Relaxed structures: Mn2B2Si

Biaxial strain was applied to Mn2B2Si in the (001) plane. Positive strain is tensile. Indices refer to the conventional cell of the ordered crystal (Cmmm). The atoms and the rest of the lattice relaxed, so that the only stress is the imposed one.

Mn2B2Si (Cmmm), relaxed in r2SCAN (our DFT code):
{"group": "Cmmm", "cell": {"a": 2.894, "b": 10.64, "c": 2.711}, "sites": [["B", "4j", 0, 0.2939, 0.5], ["Mn", "4i", 0, 0.1326, 0], ["Si", "2c", 0, 0.5, 0.5]]}

Mn2B2Si (Cmmm), relaxed in PBEsol (our DFT code):
{"group": "Cmmm", "cell": {"a": 2.911, "b": 10.598, "c": 2.703}, "sites": [["B", "4j", 0, 0.2936, 0.5], ["Mn", "4i", 0, 0.1334, 0], ["Si", "2c", 0, 0.5, 0.5]]}

Mn2B2Si (Cmmm), relaxed in r2SCAN+rVV10 (our DFT code):
{"group": "Cmmm", "cell": {"a": 2.891, "b": 10.625, "c": 2.708}, "sites": [["B", "4j", 0, 0.294, 0.5], ["Mn", "4i", 0, 0.1326, 0], ["Si", "2c", 0, 0.5, 0.5]]}

Mn2B2Si (Cmmm), relaxed in HSE06 (our DFT code):
{"group": "Cmmm", "cell": {"a": 2.853, "b": 10.659, "c": 2.696}, "sites": [["B", "4j", 0, 0.2952, 0.5], ["Mn", "4i", 0, 0.1316, 0], ["Si", "2c", 0, 0.5, 0.5]]}

Mn2B2Si (Cmmm), relaxed in LDA (CP2K):
{"group": "Cmmm", "cell": {"a": 2.885, "b": 10.48, "c": 2.683}, "sites": [["B", "4j", 0, 0.2936, 0.5], ["Mn", "4i", 0, 0.1336, 0], ["Si", "2c", 0, 0.5, 0.5]]}

Mn2B2Si (Cmmm), -0.8% biaxial strain in the (001) plane, relaxed in r2SCAN (our DFT code):
{"group": "Cmmm", "cell": {"a": 2.871, "b": 10.554, "c": 2.725}, "sites": [["B", "4j", 0, 0.2942, 0.5], ["Mn", "4i", 0, 0.1326, 0], ["Si", "2c", 0, 0.5, 0.5]]}

Mn2B2Si (Cmmm), -0.8% biaxial strain in the (001) plane, relaxed in PBEsol (our DFT code):
{"group": "Cmmm", "cell": {"a": 2.887, "b": 10.514, "c": 2.717}, "sites": [["B", "4j", 0, 0.2939, 0.5], ["Mn", "4i", 0, 0.1333, 0], ["Si", "2c", 0, 0.5, 0.5]]}

Mn2B2Si (Cmmm), -0.8% biaxial strain in the (001) plane, relaxed in SCAN+rVV10 (VASP):
{"group": "Cmmm", "cell": {"a": 2.845, "b": 10.598, "c": 2.712}, "sites": [["B", "4j", 0, 0.2939, 0.5], ["Mn", "4i", 0, 0.1313, 0], ["Si", "2c", 0, 0.5, 0.5]]}

Mn2B2Si (Cmmm), -0.8% biaxial strain in the (001) plane, relaxed in r2SCAN+rVV10 (our DFT code):
{"group": "Cmmm", "cell": {"a": 2.867, "b": 10.541, "c": 2.72}, "sites": [["B", "4j", 0, 0.2943, 0.5], ["Mn", "4i", 0, 0.1326, 0], ["Si", "2c", 0, 0.5, 0.5]]}

Mn2B2Si (Cmmm), -0.8% biaxial strain in the (001) plane, relaxed in HSE06 (our DFT code):
{"group": "Cmmm", "cell": {"a": 2.83, "b": 10.573, "c": 2.708}, "sites": [["B", "4j", 0, 0.2955, 0.5], ["Mn", "4i", 0, 0.1317, 0], ["Si", "2c", 0, 0.5, 0.5]]}

Mn2B2Si (Cmmm), -1.6% biaxial strain in the (001) plane, relaxed in r2SCAN (our DFT code):
{"group": "Cmmm", "cell": {"a": 2.848, "b": 10.469, "c": 2.739}, "sites": [["B", "4j", 0, 0.2945, 0.5], ["Mn", "4i", 0, 0.1326, 0], ["Si", "2c", 0, 0.5, 0.5]]}

Mn2B2Si (Cmmm), -1.6% biaxial strain in the (001) plane, relaxed in PBEsol (our DFT code):
{"group": "Cmmm", "cell": {"a": 2.864, "b": 10.429, "c": 2.732}, "sites": [["B", "4j", 0, 0.2942, 0.5], ["Mn", "4i", 0, 0.1333, 0], ["Si", "2c", 0, 0.5, 0.5]]}

Mn2B2Si (Cmmm), -1.6% biaxial strain in the (001) plane, relaxed in SCAN+rVV10 (VASP):
{"group": "Cmmm", "cell": {"a": 2.822, "b": 10.512, "c": 2.724}, "sites": [["B", "4j", 0, 0.2943, 0.5], ["Mn", "4i", 0, 0.132, 0], ["Si", "2c", 0, 0.5, 0.5]]}

Mn2B2Si (Cmmm), -1.6% biaxial strain in the (001) plane, relaxed in r2SCAN+rVV10 (our DFT code):
{"group": "Cmmm", "cell": {"a": 2.844, "b": 10.456, "c": 2.734}, "sites": [["B", "4j", 0, 0.2946, 0.5], ["Mn", "4i", 0, 0.1326, 0], ["Si", "2c", 0, 0.5, 0.5]]}

Mn2B2Si (Cmmm), -1.6% biaxial strain in the (001) plane, relaxed in HSE06 (our DFT code):
{"group": "Cmmm", "cell": {"a": 2.807, "b": 10.488, "c": 2.721}, "sites": [["B", "4j", 0, 0.2958, 0.5], ["Mn", "4i", 0, 0.1317, 0], ["Si", "2c", 0, 0.5, 0.5]]}

Mn2B2Si (Cmmm), -2.4% biaxial strain in the (001) plane, relaxed in r2SCAN (our DFT code):
{"group": "Cmmm", "cell": {"a": 2.824, "b": 10.384, "c": 2.755}, "sites": [["B", "4j", 0, 0.2949, 0.5], ["Mn", "4i", 0, 0.1327, 0], ["Si", "2c", 0, 0.5, 0.5]]}

Mn2B2Si (Cmmm), -2.4% biaxial strain in the (001) plane, relaxed in PBEsol (our DFT code):
{"group": "Cmmm", "cell": {"a": 2.841, "b": 10.344, "c": 2.751}, "sites": [["B", "4j", 0, 0.2945, 0.5], ["Mn", "4i", 0, 0.1334, 0], ["Si", "2c", 0, 0.5, 0.5]]}

Mn2B2Si (Cmmm), -2.4% biaxial strain in the (001) plane, relaxed in SCAN+rVV10 (VASP):
{"group": "Cmmm", "cell": {"a": 2.799, "b": 10.427, "c": 2.74}, "sites": [["B", "4j", 0, 0.2947, 0.5], ["Mn", "4i", 0, 0.1323, 0], ["Si", "2c", 0, 0.5, 0.5]]}

Mn2B2Si (Cmmm), -2.4% biaxial strain in the (001) plane, relaxed in r2SCAN+rVV10 (our DFT code):
{"group": "Cmmm", "cell": {"a": 2.821, "b": 10.371, "c": 2.751}, "sites": [["B", "4j", 0, 0.2949, 0.5], ["Mn", "4i", 0, 0.1326, 0], ["Si", "2c", 0, 0.5, 0.5]]}

Mn2B2Si (Cmmm), -2.4% biaxial strain in the (001) plane, relaxed in HSE06 (our DFT code):
{"group": "Cmmm", "cell": {"a": 2.784, "b": 10.403, "c": 2.734}, "sites": [["B", "4j", 0, 0.2961, 0.5], ["Mn", "4i", 0, 0.1318, 0], ["Si", "2c", 0, 0.5, 0.5]]}

Mn2B2Si (Cmmm), -2.4% biaxial strain in the (001) plane, relaxed in LDA (CP2K):
{"group": "Cmmm", "cell": {"a": 2.816, "b": 10.229, "c": 2.732}, "sites": [["B", "4j", 0, 0.2945, 0.5], ["Mn", "4i", 0, 0.1337, 0], ["Si", "2c", 0, 0.5, 0.5]]}

Mn2B2Si (Cmmm), -2.4% biaxial strain in the (001) plane, other dimensions held, relaxed in r2SCAN (our DFT code):
{"group": "Cmmm", "cell": {"a": 2.824, "b": 10.384, "c": 2.712}, "sites": [["B", "4j", 0, 0.2948, 0.5], ["Mn", "4i", 0, 0.1324, 0], ["Si", "2c", 0, 0.5, 0.5]]}

Mn2B2Si (Cmmm), -2.4% biaxial strain in the (001) plane, other dimensions held, relaxed in PBEsol (our DFT code):
{"group": "Cmmm", "cell": {"a": 2.841, "b": 10.344, "c": 2.703}, "sites": [["B", "4j", 0, 0.2944, 0.5], ["Mn", "4i", 0, 0.1331, 0], ["Si", "2c", 0, 0.5, 0.5]]}

Mn2B2Si (Cmmm), -2.4% biaxial strain in the (001) plane, other dimensions held, relaxed in SCAN+rVV10 (VASP):
{"group": "Cmmm", "cell": {"a": 2.799, "b": 10.427, "c": 2.698}, "sites": [["B", "4j", 0, 0.2946, 0.5], ["Mn", "4i", 0, 0.1314, 0], ["Si", "2c", 0, 0.5, 0.5]]}

Mn2B2Si (Cmmm), -2.4% biaxial strain in the (001) plane, other dimensions held, relaxed in r2SCAN+rVV10 (our DFT code):
{"group": "Cmmm", "cell": {"a": 2.821, "b": 10.371, "c": 2.708}, "sites": [["B", "4j", 0, 0.2948, 0.5], ["Mn", "4i", 0, 0.1324, 0], ["Si", "2c", 0, 0.5, 0.5]]}

Mn2B2Si (Cmmm), -2.4% biaxial strain in the (001) plane, other dimensions held, relaxed in HSE06 (our DFT code):
{"group": "Cmmm", "cell": {"a": 2.784, "b": 10.403, "c": 2.697}, "sites": [["B", "4j", 0, 0.2959, 0.5], ["Mn", "4i", 0, 0.1316, 0], ["Si", "2c", 0, 0.5, 0.5]]}
